GdScGe2 (Pmma)

This crystal was derived from GdGe (Cmcm) by making a 1 + 1 superlattice of Gd and Sc (100) planes.

The geometry is from PBEsol (our DFT code, 420 eV cutoff) under symmetry constraints. Single-point runs followed with LDA+U (VASP; U = 6 eV on Gd f) and r2SCAN (VASP). Values from the machine-learned potential SevenNet-l3i5 follow a separate relaxation.

Computing times, on virtual CPUs of a shared Intel Xeon (Granite Rapids) server
Method | k-points | One run
PBEsol (our DFT code) | 9×8×3 | 1.8 min on 4 CPUs
LDA+U (VASP) | 9×8×3 | not given
r2SCAN (VASP) | 9×8×3 | not given
SevenNet-l3i5 | n/a | under 1 s on 1 CPU
One run is the wall time to compute the 8-atom cell from scratch, at fixed geometry with those k-points, plus any analysis of its bands, orbitals and charges, which differs between methods.

The density of states is a broadened average over interpolated bands, and can be 20% or more from the value at the Fermi level itself. PBEsol: Without U the 4f levels lie too near the Fermi level. LDA+U: An open 4f shell can settle in one of several states. r2SCAN: Without U the 4f levels lie too near the Fermi level. Bulk GdScGe2 (1 + 1 superlattice) was computed with parallel spins. At its relaxed geometry under PBEsol, the lower of two antiparallel starts ends within 15 meV per magnetic atom, so the true order is left open.

Orthorhombic, Pmma (No. 51), with a = 3.848 Å, b = 4.146 Å, c = 10.398 Å
Ge 2e (1/4, 0, 0.4127), 2f (3/4, 1/2, 0.0842)
Sc 2e (1/4, 0, 0.1330)
Gd 2f (1/4, 1/2, 0.6418)

Property | Method and value
Formation energy (eV/atom) | PBEsol gives −0.877, SevenNet-l3i5 gives −0.819
Spin moment per atom (μB) | PBEsol gives 1.79, LDA+U gives 1.81, r2SCAN gives 1.83
Volume per atom (Å³) | PBEsol gives 20.74, SevenNet-l3i5 gives 21.68
Bulk modulus (GPa) | SevenNet-l3i5 gives 80
Density of states within 0.4 eV of E_F (states/eV per atom) | PBEsol gives 0.62, LDA+U gives 0.57, r2SCAN gives 0.51

It has no band gap in PBEsol.

At 0 K, SevenNet-l3i5 finds no imaginary vibration in a supercell of 32 atoms.